Relaxed structures: InSe

The amount of Pb in InSe was varied, by putting it in place of one In atom in cells of 32 and 8 atoms. In each cell the atoms and the lattice relaxed.

Pb substituting for In in InSe (P63/mmc), 6.25% Pb, spin-polarized, relaxed in PBE+D3(BJ):
{"group": "P3m1", "cell": {"a": 8.11, "c": 16.859}, "sites": [["In", "1a", 0, 0, 0.151], ["In", "1c", "2/3", "1/3", 0.6677], ["In", "1c", "2/3", "1/3", 0.8334], ["In", "3d", 0.0006, 0.5003, 0.1677], ["In", "3d", 0.002, 0.501, 0.334], ["In", "3d", 0.1668, 0.3337, 0.6673], ["In", "3d", 0.167, 0.3339, 0.8333], ["Pb", "1a", 0, 0, 0.3336], ["Se", "1a", 0, 0, 0.5918], ["Se", "1a", 0, 0, 0.9086], ["Se", "1c", "2/3", "1/3", 0.0927], ["Se", "1c", "2/3", "1/3", 0.4082], ["Se", "3d", 0, 0.5, 0.9091], ["Se", "3d", 0.1731, 0.3462, 0.0871], ["Se", "3d", 0.1737, 0.3474, 0.4141], ["Se", "3d", 0.5002, 0.0004, 0.5917]]}

Pb substituting for In in InSe (P63/mmc), 25% Pb, relaxed in PBE+D3(BJ) (doubtful):
8
Lattice="4.0393 0.0123 -0.0381 -2.009 3.4797 0 -0.1571 -0.0907 16.5369" pbc="T T T"
Se 1.606 1.527 1.438
In -0.408 2.684 2.795
Pb 1.29 1.345 5.413
Se 3.345 0.211 6.992
Se -0.654 2.542 9.683
In 1.38 1.397 10.951
In 1.408 1.413 13.748
Se -0.602 2.572 15.046
